V4Mo3Co (P4/mmm)

The starting structure is a calculated one from the Alexandria database (agm006000459).

How was it computed?
VASP relaxed the cell in r2SCAN, with PBE PAW potentials (V_sv, Co, Mo_sv), a 500 eV cutoff, Gaussian smearing of 0.1 eV. That geometry also served for optB86b-vdW+SOC (VASP). A copy was also relaxed with PBEsol (VASP).

Computing times, on virtual CPUs of a shared Intel Xeon server
Method | k-points | One run
r2SCAN (VASP) | 13×13×3 | 5.4 min on 16 CPUs
PBEsol (VASP) | 13×13×3 | 3.6 min on 4 CPUs
optB86b-vdW+SOC (VASP) | 13×13×3 | 4.5 min on 16 CPUs
SCAN+rVV10 (VASP) | 13×13×3 | 12 min on 12 CPUs
One run is the wall time to compute the 8-atom cell from scratch, at fixed geometry with those k-points, plus any analysis of its bands, orbitals and charges, which differs between methods.

r2SCAN tends to overstate a metal's moments. Optical values are for the mean permittivity over polarisations, from direct transitions, broadened by 0.1 eV or more, and lack excitons, local fields and phonons. They have a k-mesh of their own (20×20×4), which can leave them a few per cent off. Free electrons have Gaussian fillings of 0.2 eV here, and an assumed damping of 0.1 eV. In tests on known metals, the reflectance of orange or red light was typically 5 points off, but up to 30 in coloured ones such as copper and gold. The spins were started parallel, and another order may lie lower.

Where are the atoms?
The crystal is tetragonal (P4/mmm). Its primitive cell in fractional coordinates:
a, b, c = 3.04, 3.04, 11.967 Å; α, β, γ = 90°, 90°, 90°
V 0 0 0.1296
V 0 0 0.8704
V 0 0 0.3828
V 0 0 0.6172
Co 0.5 0.5 0.5
Mo 0.5 0.5 0
Mo 0.5 0.5 0.2573
Mo 0.5 0.5 0.7427

What does the calculation predict?
Property | r2SCAN | PBEsol | optB86b-vdW+SOC
Formation energy (eV/atom) | −0.109 | −0.096 | n/a
Spin moment per atom (μB) | 0.18 | 0.13 | 0.14
Volume per atom (Å³) | 13.82 | 13.47 | n/a
Reflectance at 589 nm (%) | 61.0 | 63.1 | n/a
Refractive index at 589 nm | 3.63 | 3.48 | n/a

It has no band gap in r2SCAN, and the states at the Fermi level are mainly V d and Mo d. In GPAW, PBEsol gives a refractive index at 589 nm of 3.16 (while in VASP it gives 3.48).

What is known of its stability?
At 0 K, the machine-learned potential PET-OMat-S finds no imaginary vibration in a supercell of 32 atoms.